Relaxed structures: Co3Cu3Sn2

In Co3Cu3Sn2, every Cu atom was replaced by Ni, Ag or Au. Each began in the structure of Co3Cu3Sn2, and the atoms and the lattice relaxed within its symmetry.

Co3Au3Sn2 (Pm), held on the lattice of Co3Cu3Sn2, relaxed in PBEsol:
{"group": "Pm", "cell": {"a": 4.374, "b": 4.237, "c": 5.542, "beta": 90.05}, "sites": [["Au", "1a", 0.301, 0, 0.5081], ["Au", "1b", 0.1892, 0.5, 0.2501], ["Au", "1b", 0.7008, 0.5, 0.9917], ["Co", "1a", 0.7994, 0, 0.2485], ["Co", "1a", 0.8143, 0, 0.753], ["Co", "1b", 0.1897, 0.5, 0.7482], ["Sn", "1a", 0.3005, 0, 0.9847], ["Sn", "1b", 0.7052, 0.5, 0.5156]]}

Co3Au3Sn2 (Pm), held on the lattice of Co3Cu3Sn2, relaxed in r2SCAN (doubtful: it relaxed to a cell whose proportions differ from the given one's by over 8%):
{"group": "Pm", "cell": {"a": 4.222, "b": 4.223, "c": 6.006, "beta": 90.0}, "sites": [["Au", "1a", 0.2808, 0, 0.5112], ["Au", "1b", 0.2155, 0.5, 0.2512], ["Au", "1b", 0.7212, 0.5, 0.9883], ["Co", "1a", 0.7761, 0, 0.247], ["Co", "1a", 0.7881, 0, 0.7527], ["Co", "1b", 0.2153, 0.5, 0.7481], ["Sn", "1a", 0.2758, 0, 0.9819], ["Sn", "1b", 0.7271, 0.5, 0.5195]]}
